Relaxed structures: SrZrO3

In SrZrO3, one Sr atom in 8 was replaced by Ba or Pb. All runs used one cell of 40 atoms, in which the atoms and the lattice relaxed.

Ba substituting for Sr in SrZrO3 (Pnma), 1 in 8, relaxed in PBEsol (Quantum ESPRESSO):
40
Lattice="-5.829 0 -5.7921 5.8208 0 -5.7839 -0.0041 -8.189 -5.788" pbc="T T T"
O -1.272 -7.838 -15.728
Sr 0.16 -6.142 -14.515
O -0.029 -6.142 -12.014
Ba -2.818 -6.142 -11.566
Zr -0.005 -4.085 -11.579
Sr 3.055 -6.142 -11.508
O 0.079 -2.047 -11.141
O -4.236 -7.942 -10.261
O 1.655 -7.908 -10.34
O 1.655 -4.375 -10.34
O -4.236 -4.342 -10.261
O -1.245 -7.879 -9.909
O -1.245 -4.404 -9.909
O 4.557 -4.446 -9.935
O -2.777 -2.048 -9.137
O 3.048 -2.047 -9.133
Sr 0.179 -6.142 -8.73
Zr -2.917 -4.084 -8.665
Zr 2.911 -4.077 -8.704
Zr 2.908 -0.011 -8.661
Sr -0.169 -2.047 -8.65
O 2.778 -6.142 -8.373
O -3.043 -6.142 -8.253
O 1.272 -3.78 -7.414
O -4.552 -3.717 -7.411
O 1.273 -0.378 -7.407
O 4.183 -3.769 -7.058
O -1.642 -0.326 -7.062
O -1.671 -3.753 -7.021
O 4.154 -0.341 -7.016
O -0.081 -6.142 -6.225
Zr -0.028 -4.083 -5.785
Sr 2.716 -2.059 -5.828
Sr -3.109 -2.036 -5.832
Zr -0.001 -0.009 -5.791
Zr 5.797 -0.011 -5.781
O 0.083 -2.048 -5.353
Sr -0.165 -2.047 -2.862
Zr 2.915 -0.017 -2.916
O 1.276 -0.314 -1.626

Pb substituting for Sr in SrZrO3 (Pnma), 1 in 8, relaxed in PBEsol (Quantum ESPRESSO):
40
Lattice="-5.8216 0 -5.7702 5.8113 0 -5.7598 -0.0052 -8.1701 -5.765" pbc="T T T"
O -1.255 -7.832 -15.642
Sr 0.174 -6.128 -14.454
Zr 2.9 -8.168 -14.401
O -0.037 -6.128 -11.966
Pb -2.814 -6.128 -11.494
Sr 3.057 -6.128 -11.475
Zr -0.021 -4.083 -11.532
O 0.115 -2.035 -11.088
O 1.663 -7.867 -10.301
O -4.172 -7.833 -10.293
O -4.172 -4.422 -10.293
O 1.663 -4.389 -10.301
O 4.567 -4.423 -9.872
O -1.217 -7.879 -9.845
O -1.217 -4.377 -9.845
O -2.805 -2.049 -9.102
O 3.011 -2.036 -9.097
Sr 0.185 -6.128 -8.698
Zr -2.918 -0.015 -8.654
Zr -2.911 -4.087 -8.642
Zr 2.899 -4.07 -8.649
Sr -0.193 -2.046 -8.612
O -3.026 -6.128 -8.197
O 2.765 -6.128 -8.234
O 1.24 -3.75 -7.411
O -4.57 -3.74 -7.416
O 1.246 -0.345 -7.411
O -1.68 -3.745 -6.989
O 4.17 -3.715 -7.016
O -1.647 -0.37 -7.022
O 4.137 -0.341 -6.984
O -0.135 -6.128 -6.22
Zr -0.024 -4.083 -5.773
Sr -3.121 -2.042 -5.812
Sr 2.695 -2.043 -5.806
Zr -0.016 -0.002 -5.767
Zr 5.792 -0.002 -5.767
O 0.12 -2.05 -5.323
Sr -0.187 -2.039 -2.847
O 1.245 -0.335 -1.645
